Relaxed structures: GeTe

Hydrostatic pressure was applied to GeTe. The atoms and the lattice relaxed at each pressure.

GeTe (R3m), at 1 GPa, relaxed in PBE (GPAW):
{"group": "R3m", "cell": {"a": 4.195, "c": 10.681}, "sites": [["Ge", "3a", 0, 0, 0.0033], ["Te", "3a", 0, 0, 0.4757]]}

GeTe (R3m), at 2 GPa, relaxed in PBE (GPAW):
{"group": "R3m", "cell": {"a": 4.174, "c": 10.535}, "sites": [["Ge", "3a", 0, 0, 0.0019], ["Te", "3a", 0, 0, 0.4771]]}

GeTe (R3m), at 4 GPa, relaxed in PBE (GPAW):
{"group": "R3m", "cell": {"a": 4.134, "c": 10.322}, "sites": [["Ge", "3a", 0, 0, 0.9997], ["Te", "3a", 0, 0, 0.4793]]}
